Relaxed structures: InAl2P3

Shear strain was applied to InAl2P3 between [0001] and [1-100]. The strain is the decrease of the right angle between them, in hundredths of a radian. Indices refer to the conventional cell of the ordered crystal (P3m1). On the cubic axes of the simpler crystal in which Al and In aren't told apart, [0001] is of the type <111> and [1-100] is of the type <211>. Only the atoms relaxed in the strained cells.

InAl2P3 (P3m1), +1.2% shear strain between [0001] and [1-100], relaxed in PBE (GPAW):
{"group": "Cm", "cell": {"a": 6.922, "b": 3.996, "c": 9.806, "beta": 90.69}, "sites": [["Al", "2a", 0.1664, 0.5, 0.3398], ["Al", "2a", 0.3338, 0, 0.6598], ["In", "2a", 0.0011, 0, 0.0017], ["P", "2a", 0.1664, 0.5, 0.5835], ["P", "2a", 0.3333, 0, 0.9014], ["P", "2a", 0.499, 0.5, 0.2638]]}

InAl2P3 (P3m1), +2.4% shear strain between [0001] and [1-100], relaxed in PBE (GPAW):
{"group": "Cm", "cell": {"a": 6.922, "b": 3.996, "c": 9.807, "beta": 91.38}, "sites": [["Al", "2a", 0.1661, 0.5, 0.3398], ["Al", "2a", 0.3343, 0, 0.6598], ["In", "2a", 0.0022, 0, 0.0017], ["P", "2a", 0.1662, 0.5, 0.5835], ["P", "2a", 0.3332, 0, 0.9014], ["P", "2a", 0.4981, 0.5, 0.2638]]}

InAl2P3 (P3m1), +3.6% shear strain between [0001] and [1-100], relaxed in PBE (GPAW):
{"group": "Cm", "cell": {"a": 6.923, "b": 3.996, "c": 9.808, "beta": 92.06}, "sites": [["Al", "2a", 0.1658, 0.5, 0.3398], ["Al", "2a", 0.3348, 0, 0.6598], ["In", "2a", 0.0033, 0, 0.0018], ["P", "2a", 0.166, 0.5, 0.5834], ["P", "2a", 0.3331, 0, 0.9014], ["P", "2a", 0.4971, 0.5, 0.2638]]}
